Relaxed structures: In3GaSe4

In In3GaSe4, a fraction x of the Se atoms was replaced by Te. Every composition used one cell of 16 atoms with 8 of these sites, and the atoms and the lattice relaxed.

In3GaSe4 (Cm), relaxed in r2SCAN+D3(BJ) (VASP):
{"group": "Cm", "cell": {"a": 6.842, "b": 3.953, "c": 16.86, "beta": 97.78}, "sites": [["Ga", "2a", 0.0001, 0.5, 0.5012], ["In", "2a", 0.0006, 0, 0.0022], ["In", "2a", 0.0529, 0.5, 0.6577], ["In", "2a", 0.0561, 0, 0.1687], ["Se", "2a", 0.308, 0, 0.9242], ["Se", "2a", 0.3121, 0.5, 0.4368], ["Se", "2a", 0.4122, 0.5, 0.7356], ["Se", "2a", 0.4156, 0, 0.2468]]}

In3GaSe4 (Cm), relaxed in rev-vdW-DF2 (VASP):
{"group": "Cm", "cell": {"a": 6.902, "b": 3.989, "c": 16.774, "beta": 97.87}, "sites": [["Ga", "2a", 0.4996, 0, 0.4996], ["In", "2a", 0, 0, 0.999], ["In", "2a", 0.444, 0.5, 0.8305], ["In", "2a", 0.4465, 0, 0.341], ["Se", "2a", 0.084, 0.5, 0.7506], ["Se", "2a", 0.0867, 0, 0.2614], ["Se", "2a", 0.1883, 0, 0.566], ["Se", "2a", 0.1931, 0.5, 0.0789]]}

In3GaTeSe3 (Pm), relaxed in r2SCAN+D3(BJ) (VASP):
{"group": "Pm", "cell": {"a": 6.959, "b": 4.032, "c": 17.25, "beta": 97.58}, "sites": [["Ga", "1a", 0.5002, 0, 0.4988], ["Ga", "1b", 0.9998, 0.5, 0.4977], ["In", "1a", 0.4457, 0, 0.3462], ["In", "1a", 0.9412, 0, 0.8361], ["In", "1a", 0.999, 0, 0.9985], ["In", "1b", 0.449, 0.5, 0.8349], ["In", "1b", 0.4988, 0.5, 0.9977], ["In", "1b", 0.9526, 0.5, 0.3447], ["Se", "1a", 0.0921, 0, 0.2714], ["Se", "1a", 0.1863, 0, 0.5593], ["Se", "1a", 0.5877, 0, 0.761], ["Se", "1a", 0.6893, 0, 0.0721], ["Se", "1b", 0.1895, 0.5, 0.0724], ["Se", "1b", 0.6865, 0.5, 0.5598], ["Te", "1b", 0.0816, 0.5, 0.7466], ["Te", "1b", 0.5853, 0.5, 0.2568]]}

In3GaTeSe3 (Pm), relaxed in rev-vdW-DF2 (VASP):
{"group": "Pm", "cell": {"a": 7.03, "b": 4.074, "c": 17.077, "beta": 97.74}, "sites": [["Ga", "1a", 0.5001, 0, 0.5004], ["Ga", "1b", 0.0002, 0.5, 0.4991], ["In", "1a", 0, 0, 0.0002], ["In", "1a", 0.4444, 0, 0.3448], ["In", "1a", 0.9409, 0, 0.8349], ["In", "1b", 0.4487, 0.5, 0.8331], ["In", "1b", 0.4997, 0.5, 0.9989], ["In", "1b", 0.9523, 0.5, 0.343], ["Se", "1a", 0.0907, 0, 0.2676], ["Se", "1a", 0.187, 0, 0.5626], ["Se", "1a", 0.5871, 0, 0.7574], ["Se", "1a", 0.6905, 0, 0.0754], ["Se", "1b", 0.1914, 0.5, 0.0759], ["Se", "1b", 0.6873, 0.5, 0.563], ["Te", "1b", 0.0803, 0.5, 0.7437], ["Te", "1b", 0.5839, 0.5, 0.2539]]}

In3GaTeSe3 (Pm), relaxed in HSE06+D3 (VASP):
{"group": "Pm", "cell": {"a": 6.968, "b": 4.035, "c": 17.459, "beta": 97.55}, "sites": [["Ga", "1a", 0.4998, 0, 0.4977], ["Ga", "1b", 0.9996, 0.5, 0.497], ["In", "1a", 0.4459, 0, 0.3463], ["In", "1a", 0.9415, 0, 0.837], ["In", "1a", 0.9989, 0, 0.9977], ["In", "1b", 0.4486, 0.5, 0.8358], ["In", "1b", 0.4986, 0.5, 0.9968], ["In", "1b", 0.9528, 0.5, 0.3452], ["Se", "1a", 0.0926, 0, 0.2737], ["Se", "1a", 0.186, 0, 0.5576], ["Se", "1a", 0.5883, 0, 0.764], ["Se", "1a", 0.6885, 0, 0.0695], ["Se", "1b", 0.1892, 0.5, 0.0698], ["Se", "1b", 0.6861, 0.5, 0.5578], ["Te", "1b", 0.082, 0.5, 0.7492], ["Te", "1b", 0.5863, 0.5, 0.2587]]}

In3GaTe2Se2 (Pm), relaxed in rev-vdW-DF2 (VASP):
{"group": "Pm", "cell": {"a": 7.136, "b": 4.158, "c": 17.212, "beta": 96.04}, "sites": [["Ga", "1a", 0.5028, 0, 0.4971], ["Ga", "1b", 0.9866, 0.5, 0.4977], ["In", "1a", 0.4546, 0, 0.3427], ["In", "1a", 0.9537, 0, 0.8325], ["In", "1a", 0.9882, 0, 0.996], ["In", "1b", 0.4447, 0.5, 0.8329], ["In", "1b", 0.4934, 0.5, 0.9967], ["In", "1b", 0.9591, 0.5, 0.344], ["Se", "1a", 0.1037, 0, 0.2719], ["Se", "1a", 0.676, 0, 0.0687], ["Se", "1b", 0.0958, 0.5, 0.7596], ["Se", "1b", 0.6776, 0.5, 0.5583], ["Te", "1a", 0.178, 0, 0.5709], ["Te", "1a", 0.5928, 0, 0.745], ["Te", "1b", 0.1772, 0.5, 0.0852], ["Te", "1b", 0.6005, 0.5, 0.2544]]}

In3GaTe2Se2 (Pm), relaxed in HSE06+D3 (VASP):
{"group": "Pm", "cell": {"a": 7.093, "b": 4.12, "c": 17.72, "beta": 95.81}, "sites": [["Ga", "1a", 0.5031, 0, 0.4942], ["Ga", "1b", 0.9865, 0.5, 0.4951], ["In", "1a", 0.4567, 0, 0.3451], ["In", "1a", 0.9528, 0, 0.8355], ["In", "1a", 0.9854, 0, 0.9934], ["In", "1b", 0.4439, 0.5, 0.8355], ["In", "1b", 0.4914, 0.5, 0.9935], ["In", "1b", 0.9607, 0.5, 0.3464], ["Se", "1a", 0.1075, 0, 0.2788], ["Se", "1a", 0.6721, 0, 0.0615], ["Se", "1b", 0.0966, 0.5, 0.7668], ["Se", "1b", 0.6768, 0.5, 0.5526], ["Te", "1a", 0.1786, 0, 0.5648], ["Te", "1a", 0.5936, 0, 0.7519], ["Te", "1b", 0.1752, 0.5, 0.0778], ["Te", "1b", 0.6036, 0.5, 0.261]]}

In3GaTe3Se (Pm), relaxed in rev-vdW-DF2 (VASP):
{"group": "Pm", "cell": {"a": 7.299, "b": 4.226, "c": 17.432, "beta": 98.15}, "sites": [["Ga", "1a", 0.5113, 0, 0.4993], ["Ga", "1b", 0.9868, 0.5, 0.4972], ["In", "1a", 0.0083, 0, 0.9995], ["In", "1a", 0.4528, 0, 0.3464], ["In", "1a", 0.9488, 0, 0.8372], ["In", "1b", 0.4426, 0.5, 0.8337], ["In", "1b", 0.4913, 0.5, 0.9959], ["In", "1b", 0.944, 0.5, 0.3445], ["Se", "1b", 0.1925, 0.5, 0.0703], ["Se", "1b", 0.6884, 0.5, 0.559], ["Te", "1a", 0.0897, 0, 0.2624], ["Te", "1a", 0.1869, 0, 0.5669], ["Te", "1a", 0.5872, 0, 0.7512], ["Te", "1a", 0.6926, 0, 0.0804], ["Te", "1b", 0.0793, 0.5, 0.7503], ["Te", "1b", 0.5822, 0.5, 0.2596]]}

In3GaTe3Se (Pm), relaxed in HSE06+D3 (VASP):
{"group": "Pm", "cell": {"a": 7.236, "b": 4.187, "c": 17.914, "beta": 97.9}, "sites": [["Ga", "1a", 0.5087, 0, 0.4955], ["Ga", "1b", 0.9868, 0.5, 0.4953], ["In", "1a", 0.0065, 0, 0.9959], ["In", "1a", 0.4527, 0, 0.3476], ["In", "1a", 0.9489, 0, 0.8391], ["In", "1b", 0.4442, 0.5, 0.8375], ["In", "1b", 0.4919, 0.5, 0.9942], ["In", "1b", 0.9452, 0.5, 0.3477], ["Se", "1b", 0.1894, 0.5, 0.0628], ["Se", "1b", 0.6852, 0.5, 0.5527], ["Te", "1a", 0.09, 0, 0.2687], ["Te", "1a", 0.1866, 0, 0.562], ["Te", "1a", 0.5876, 0, 0.758], ["Te", "1a", 0.6922, 0, 0.0746], ["Te", "1b", 0.083, 0.5, 0.7568], ["Te", "1b", 0.5856, 0.5, 0.2655]]}

In3GaTe4 (Cm), relaxed in r2SCAN+D3(BJ) (VASP):
{"group": "Cm", "cell": {"a": 7.36, "b": 4.255, "c": 17.812, "beta": 97.89}, "sites": [["Ga", "2a", 0.4981, 0, 0.4939], ["In", "2a", 0.4456, 0.5, 0.8361], ["In", "2a", 0.4488, 0, 0.346], ["In", "2a", 0.4977, 0.5, 0.9935], ["Te", "2a", 0.0855, 0.5, 0.7561], ["Te", "2a", 0.0888, 0, 0.2664], ["Te", "2a", 0.187, 0, 0.5612], ["Te", "2a", 0.1908, 0.5, 0.0736]]}

In3GaTe4 (Cm), relaxed in rev-vdW-DF2 (VASP):
{"group": "Cm", "cell": {"a": 7.432, "b": 4.297, "c": 17.562, "beta": 98.06}, "sites": [["Ga", "2a", 0.499, 0, 0.4959], ["In", "2a", 0.4446, 0.5, 0.8342], ["In", "2a", 0.4482, 0, 0.3443], ["In", "2a", 0.4983, 0.5, 0.9952], ["Te", "2a", 0.084, 0.5, 0.7522], ["Te", "2a", 0.0876, 0, 0.2625], ["Te", "2a", 0.1884, 0, 0.5652], ["Te", "2a", 0.1921, 0.5, 0.0775]]}

In3GaTe4 (Cm), relaxed in HSE06+D3 (VASP):
{"group": "Cm", "cell": {"a": 7.371, "b": 4.26, "c": 17.986, "beta": 97.85}, "sites": [["Ga", "2a", 0.0015, 0.5, 0.5066], ["In", "2a", 0.003, 0, 0.0071], ["In", "2a", 0.0508, 0.5, 0.6539], ["In", "2a", 0.0547, 0, 0.1632], ["Te", "2a", 0.3103, 0, 0.9287], ["Te", "2a", 0.3128, 0.5, 0.4402], ["Te", "2a", 0.4103, 0.5, 0.7318], ["Te", "2a", 0.4142, 0, 0.2415]]}
